Crystal record: CdHgZnS3 (Pmm2)

The starting structure is that of CdS (F-43m), with 1/3 of the Cd replaced by Hg and 1/3 of the Cd replaced by Zn in one ordered arrangement.

r2SCAN: meta-GGA DFT (our DFT code), gave the structure
HSE06: hybrid DFT (our DFT code), at the r2SCAN geometry

Computing times, on virtual CPUs of a shared AMD EPYC server
Method | k-points | One run
r2SCAN (our DFT code) | 7×2×5 | 2.5 min on 1 CPU
GLLB-SC (GPAW) | 7×2×5 | not given
TASK (GPAW) | 7×2×5 | not given
PBEsol0 (VASP) | 4×1×3 | not given
HSE06 (our DFT code) | 4×1×3 | 1.7 min on 1 CPU
One run is the wall time to compute the 12-atom cell from scratch, at fixed geometry with those k-points, plus any analysis of its bands, orbitals and charges, which differs between methods.

Spin-orbit coupling is left out of the properties listed below, though the crystal holds Hg. The formation energy's elemental references include the S8 molecule. For the thermal conductivity, force constants were fitted to randomly displaced supercells, with k-meshes of their own, for the phonons' Boltzmann equation with three-phonon, four-phonon and isotope scattering. The crystal is perfect, ordered and at its 0 K volume, and conduction and scattering by electrons are left out. With r2SCAN or PBEsol, half of about 90 measured crystals came within a fifth and nine in ten within a factor of 2, not counting the softest and most anharmonic, for which no value is given. Heat that tunnels between modes is added, by Wigner's formula. A random alloy can conduct several times less than an ordered one, and tens of times less if its masses differ widely. A learned potential lacks long-range dipole forces, and is typically 10 to 25% from DFT.

The crystal is orthorhombic (Pmm2). Its primitive cell in JSON:
{"lattice_angstrom": [[4.0216, 0.0, 0.0], [0.0, 12.1511, 0.0], [0.0, 0.0, 5.759]], "species": ["S", "S", "S", "S", "S", "S", "Zn", "Zn", "Cd", "Cd", "Hg", "Hg"], "fractional": [[0.5, 0.6561, 0.7345], [0.0, 0.5, 0.28], [0.5, 0.3439, 0.7345], [0.0, 0.1583, 0.2286], [0.5, 0.0, 0.7832], [0.0, 0.8417, 0.2286], [0.5, 0.5, 0.4987], [0.0, 0.0, 0.0015], [0.0, 0.6626, 0.0014], [0.0, 0.3374, 0.0014], [0.5, 0.1635, 0.5039], [0.5, 0.8365, 0.5039]]}

At 0 K, r2SCAN finds no imaginary vibration at the zone centre.

Property | r2SCAN | HSE06
Band gap (eV) | 1.04 | 1.66
Formation energy (eV/atom) | −0.672 | n/a
Volume per atom (Å³) | 23.45 | n/a
Mean lattice thermal conductivity at 300 K (W/(m K)) | 1.76 | n/a

In r2SCAN the gap is direct; the valence edge is mainly S p; the conduction edge is mainly Hg s and S s. PBEsol+D3(BJ) in the program Quantum ESPRESSO disagrees on the band gap, giving 0.51 eV. The hybrid PBEsol0 in the program VASP disagrees on the band gap, giving 2.16 eV.